Tetragonal MnMoB2 from first principles

This crystal was derived from WMoB2 (I-4m2; itself made from MoB by substitution) by replacing W by Mn.

The geometry is from PBEsol (VASP, 520 eV cutoff) under symmetry constraints. Single-point runs followed with r2SCAN (VASP). Values from the machine-learned potential MACE-MPA-0 follow a separate relaxation.

Computing times, on virtual CPUs of a shared server
Method | k-points | One run
PBEsol (VASP) | 11×11×11 | 4.8 min on 2 CPUs
r2SCAN (VASP) | 11×11×11 | 4.5 min on 8 CPUs
MACE-MPA-0 | n/a | under 1 s on 1 CPU
One run is the wall time to compute the 8-atom cell from scratch, at fixed geometry with those k-points, plus any analysis of its bands, orbitals and charges, which differs between methods.

The density of states is a broadened average over interpolated bands, and can be 20% or more from the value at the Fermi level itself. The formation energy's elemental references include antiferromagnetic fcc Mn. Bulk MnMoB2 was computed with parallel spins. At its relaxed geometry under PBEsol, the lower of two antiparallel starts ends within 15 meV per magnetic atom, so the true order is left open.

The crystal is tetragonal (I-4m2). Its primitive cell in POSCAR format:
MnMoB2
1.0
0 -3.0351 0
-3.0351 0 0
1.5175 -1.5175 -7.963
B Mo Mn
4 2 2
Direct
0.5821 0.9179 0.8359
0.8544 0.1456 0.2913
0.1456 0.8544 0.7087
0.9179 0.5821 0.1641
0.695 0.305 0.61
0.305 0.695 0.39
0.449 0.051 0.1021
0.051 0.449 0.8979

Property | PBEsol | MACE-MPA-0 | r2SCAN
Formation energy (eV/atom) | −0.550 | −0.455 | n/a
Spin moment per atom (μB) | 0.42 | n/a | 0.48
Volume per atom (Å³) | 9.17 | 9.31 | n/a
Bulk modulus (GPa) | n/a | 280 | n/a
Density of states at E_F (states/eV per atom) | 0.35 | n/a | 0.33

It has no band gap in PBEsol, and the states at the Fermi level are mainly Mn d and Mo d.

At 0 K, MACE-MPA-0 finds no imaginary vibration in a supercell of 32 atoms.